Monoclinic Ta2VC3 from first principles

This crystal was built from Ta2VC3 (Immm; itself made from TaC by substitution) by rearranging the V and Ta atoms into a pattern of space group C2/c.

VASP relaxed the cell in r2SCAN, with PBE PAW potentials (C, V_sv, Ta_pv), a 520 eV cutoff, Gaussian smearing of 0.1 eV. A copy was also relaxed with PBEsol (VASP) and the machine-learned potential PET-OMat-S.

Computing times, on virtual CPUs of a shared server
Method | k-points | One run
r2SCAN (VASP) | 7×7×6 | 3.3 min on 4 CPUs
PBEsol (VASP) | 7×7×6 | 4.4 min on 2 CPUs
SCAN (VASP) | 7×7×6 | 6.8 min on 2 CPUs
PET-OMat-S | n/a | under 1 s on 1 CPU
One run is the wall time to compute the 12-atom cell from scratch, at fixed geometry with those k-points, plus any analysis of its bands, orbitals and charges, which differs between methods.

The density of states is a broadened average over interpolated bands, and can be 20% or more from the value at the Fermi level itself. The formation energy's elemental references include diamond-cubic C.

Monoclinic, C2/c (No. 15), with a = 5.359 Å, b = 9.324 Å, c = 5.365 Å, β = 109.3°
C 8f (0.257, 0.081, 0.501), 4c (1/4, 1/4, 0)
V 4e (0, 0.572, 1/4)
Ta 4e (0, 0.086, 3/4), 4e (0, 0.249, 1/4)

Method | Formation energy (eV/atom) | Volume per atom (Å³) | Bulk modulus (GPa) | Density of states within 0.4 eV of E_F (states/eV per atom)
r2SCAN | −0.653 | 10.54 | n/a | 0.42
PBEsol | −0.588 | 10.35 | n/a | 0.44
PET-OMat-S | −0.559 | 10.63 | 291 | n/a

It has no band gap in r2SCAN, and the states at the Fermi level are mainly V d and Ta d.

At 0 K, PET-OMat-S finds no imaginary vibration at the zone centre.